Relaxed structures: La2WO6

A uniaxial stress strained La2WO6 along [010]. Positive strain is tensile. Indices refer to the conventional cell of the ordered crystal (P212121). The atoms and the rest of the lattice relaxed, so that the only stress is the imposed one.

La2WO6 (P212121), relaxed in r2SCAN (VASP):
{"group": "P2_12_12_1", "cell": {"a": 5.475, "b": 9.424, "c": 10.375}, "sites": [["La", "4a", 0.0249, 0.2801, 0.6346], ["La", "4a", 0.0276, 0.395, 0.0414], ["O", "4a", 0.0658, 0.6478, 0.4782], ["O", "4a", 0.1725, 0.5488, 0.2214], ["O", "4a", 0.1809, 0.865, 0.2553], ["O", "4a", 0.2021, 0.864, 0.6758], ["O", "4a", 0.216, 0.3897, 0.439], ["O", "4a", 0.2478, 0.0884, 0.5101], ["W", "4a", 0.0414, 0.0035, 0.1446]]}

La2WO6 (P212121), relaxed in PBEsol (VASP):
{"group": "P2_12_12_1", "cell": {"a": 5.441, "b": 9.374, "c": 10.294}, "sites": [["La", "4a", 0.0269, 0.2799, 0.6341], ["La", "4a", 0.0277, 0.3958, 0.0407], ["O", "4a", 0.0657, 0.6487, 0.4782], ["O", "4a", 0.1729, 0.549, 0.2198], ["O", "4a", 0.1805, 0.8634, 0.2564], ["O", "4a", 0.1982, 0.865, 0.676], ["O", "4a", 0.2183, 0.3897, 0.4396], ["O", "4a", 0.2474, 0.0897, 0.5095], ["W", "4a", 0.0417, 0.0032, 0.1448]]}

La2WO6 (P212121), -1% uniaxial strain along [010], relaxed in r2SCAN (VASP):
{"group": "P2_12_12_1", "cell": {"a": 5.492, "b": 9.329, "c": 10.406}, "sites": [["La", "4a", 0.0231, 0.2802, 0.6347], ["La", "4a", 0.0288, 0.3949, 0.0421], ["O", "4a", 0.0664, 0.648, 0.479], ["O", "4a", 0.1745, 0.5483, 0.2223], ["O", "4a", 0.1834, 0.866, 0.2558], ["O", "4a", 0.2064, 0.8602, 0.6756], ["O", "4a", 0.2144, 0.3889, 0.4392], ["O", "4a", 0.2467, 0.0884, 0.5113], ["W", "4a", 0.0416, 0.0039, 0.1448]]}

La2WO6 (P212121), -1% uniaxial strain along [010], relaxed in PBEsol (VASP):
{"group": "P2_12_12_1", "cell": {"a": 5.458, "b": 9.281, "c": 10.327}, "sites": [["La", "4a", 0.0249, 0.28, 0.6343], ["La", "4a", 0.029, 0.3957, 0.0416], ["O", "4a", 0.0668, 0.6489, 0.4789], ["O", "4a", 0.1749, 0.5484, 0.2208], ["O", "4a", 0.1826, 0.8641, 0.2566], ["O", "4a", 0.2027, 0.8612, 0.6758], ["O", "4a", 0.2169, 0.3889, 0.4399], ["O", "4a", 0.2468, 0.0895, 0.5104], ["W", "4a", 0.0417, 0.0036, 0.1448]]}

La2WO6 (P212121), +1% uniaxial strain along [010], relaxed in r2SCAN (VASP):
{"group": "P2_12_12_1", "cell": {"a": 5.458, "b": 9.517, "c": 10.347}, "sites": [["La", "4a", 0.0261, 0.3951, 0.041], ["La", "4a", 0.0267, 0.28, 0.6345], ["O", "4a", 0.0655, 0.6476, 0.4775], ["O", "4a", 0.1711, 0.5491, 0.2207], ["O", "4a", 0.1794, 0.8646, 0.2549], ["O", "4a", 0.1987, 0.8671, 0.676], ["O", "4a", 0.2175, 0.3904, 0.4387], ["O", "4a", 0.2485, 0.0884, 0.5091], ["W", "4a", 0.0411, 0.0031, 0.1443]]}

La2WO6 (P212121), +1% uniaxial strain along [010], relaxed in PBEsol (VASP):
{"group": "P2_12_12_1", "cell": {"a": 5.424, "b": 9.468, "c": 10.267}, "sites": [["La", "4a", 0.0266, 0.396, 0.0402], ["La", "4a", 0.0287, 0.28, 0.634], ["O", "4a", 0.0653, 0.6485, 0.4773], ["O", "4a", 0.1711, 0.5493, 0.2189], ["O", "4a", 0.1786, 0.8628, 0.2559], ["O", "4a", 0.1946, 0.8684, 0.6765], ["O", "4a", 0.2199, 0.3904, 0.4392], ["O", "4a", 0.2484, 0.0896, 0.5085], ["W", "4a", 0.0415, 0.0027, 0.1445]]}

La2WO6 (P212121), +2% uniaxial strain along [010], relaxed in r2SCAN (VASP):
{"group": "P2_12_12_1", "cell": {"a": 5.441, "b": 9.611, "c": 10.319}, "sites": [["La", "4a", 0.0251, 0.3953, 0.0405], ["La", "4a", 0.0283, 0.2801, 0.6345], ["O", "4a", 0.0646, 0.6473, 0.4769], ["O", "4a", 0.1694, 0.5493, 0.2199], ["O", "4a", 0.1777, 0.8641, 0.2545], ["O", "4a", 0.1951, 0.8704, 0.6764], ["O", "4a", 0.2189, 0.3911, 0.4384], ["O", "4a", 0.2492, 0.0884, 0.5082], ["W", "4a", 0.041, 0.0027, 0.1441]]}

La2WO6 (P212121), +2% uniaxial strain along [010], relaxed in PBEsol (VASP):
{"group": "P2_12_12_1", "cell": {"a": 5.406, "b": 9.562, "c": 10.241}, "sites": [["La", "4a", 0.0255, 0.3962, 0.0396], ["La", "4a", 0.0305, 0.2801, 0.6339], ["O", "4a", 0.0644, 0.6481, 0.4767], ["O", "4a", 0.1695, 0.5495, 0.2181], ["O", "4a", 0.177, 0.8623, 0.2556], ["O", "4a", 0.1911, 0.8716, 0.6769], ["O", "4a", 0.2213, 0.391, 0.4388], ["O", "4a", 0.249, 0.0897, 0.5076], ["W", "4a", 0.0414, 0.0023, 0.1444]]}

La2WO6 (P212121), +2% uniaxial strain along [010], other dimensions held, relaxed in r2SCAN (VASP):
{"group": "P2_12_12_1", "cell": {"a": 5.475, "b": 9.611, "c": 10.377}, "sites": [["La", "4a", 0.0237, 0.3958, 0.0406], ["La", "4a", 0.0294, 0.2801, 0.634], ["O", "4a", 0.0691, 0.6479, 0.4749], ["O", "4a", 0.1692, 0.5489, 0.2197], ["O", "4a", 0.1766, 0.8643, 0.2539], ["O", "4a", 0.1976, 0.8703, 0.6762], ["O", "4a", 0.219, 0.3906, 0.4381], ["O", "4a", 0.2483, 0.9122, 0.0085], ["W", "4a", 0.0398, 0.003, 0.1445]]}

La2WO6 (P212121), +2% uniaxial strain along [010], other dimensions held, relaxed in PBEsol (VASP):
{"group": "P2_12_12_1", "cell": {"a": 5.442, "b": 9.562, "c": 10.294}, "sites": [["La", "4a", 0.0241, 0.3966, 0.0395], ["La", "4a", 0.0315, 0.2802, 0.6336], ["O", "4a", 0.069, 0.6488, 0.4743], ["O", "4a", 0.1691, 0.549, 0.2178], ["O", "4a", 0.1763, 0.8626, 0.2552], ["O", "4a", 0.1932, 0.8717, 0.6767], ["O", "4a", 0.2211, 0.3906, 0.4385], ["O", "4a", 0.2485, 0.9108, 0.0081], ["W", "4a", 0.0403, 0.0025, 0.1448]]}
